Relaxed structures: BaO2

One point defect at a time was put into strained BaO2: O vacancy; Ba vacancy; Li interstitial. The perfect cell has 24 atoms. Its lattice was held, and the atoms relaxed.

BaO2 (Immm), under -1.6% of biaxial strain in the (100) plane, relaxed in PBEsol (VASP):
{"group": "Immm", "cell": {"a": 3.713, "b": 3.823, "c": 6.644}, "sites": [["Ba", "2a", 0, 0, 0], ["O", "4i", 0, 0, 0.3891]]}

A neutral O vacancy in BaO2 (Immm), under -1.6% of biaxial strain in the (100) plane, 24-atom cell, relaxed in PBEsol (VASP):
{"group": "Fmm2", "cell": {"a": 7.645, "b": 14.852, "c": 13.289}, "sites": [["Ba", "4a", 0, 0, 0.0003], ["Ba", "4a", 0, 0, 0.5073], ["Ba", "8c", 0, 0.2494, 0.4971], ["Ba", "16e", 0.2489, 0.124, 0.7477], ["O", "4a", 0, 0, 0.1929], ["O", "4a", 0, 0, 0.304], ["O", "4a", 0, 0, 0.7317], ["O", "8c", 0, 0.2473, 0.8031], ["O", "8c", 0, 0.249, 0.6923], ["O", "16e", 0.2476, 0.1221, 0.9424], ["O", "16e", 0.2489, 0.1246, 0.0532]]}

A neutral Ba vacancy in BaO2 (Immm), under -1.6% of biaxial strain in the (100) plane, 24-atom cell, spin-polarized, relaxed in PBEsol (VASP):
{"group": "Fmmm", "cell": {"a": 7.645, "b": 13.289, "c": 14.852}, "sites": [["Ba", "4b", 0, 0, 0.5], ["Ba", "8i", 0, 0, 0.2276], ["Ba", "16j", 0.25, 0.25, 0.1224], ["O", "8h", 0, 0.1924, 0], ["O", "8h", 0, 0.1967, 0.5], ["O", "16m", 0, 0.1953, 0.2502], ["O", "32p", 0.222, 0.0533, 0.3666]]}

A neutral Li interstitial in BaO2 (Immm), under -1.6% of biaxial strain in the (100) plane, 24-atom cell, relaxed in PBEsol (VASP):
{"group": "Fmm2", "cell": {"a": 7.645, "b": 14.852, "c": 13.289}, "sites": [["Ba", "8b", 0.25, 0.25, 0.0052], ["Ba", "8c", 0, 0.1231, 0.7497], ["Ba", "8c", 0, 0.1351, 0.2605], ["Ba", "8d", 0.236, 0, 0.486], ["Li", "4a", 0, 0, 0.1231], ["O", "8b", 0.25, 0.25, 0.1985], ["O", "8b", 0.25, 0.25, 0.3095], ["O", "8c", 0, 0.1143, 0.0565], ["O", "8c", 0, 0.1232, 0.5572], ["O", "8c", 0, 0.1235, 0.946], ["O", "8c", 0, 0.1295, 0.4473], ["O", "8d", 0.2255, 0, 0.1883], ["O", "8d", 0.2426, 0, 0.2985]]}
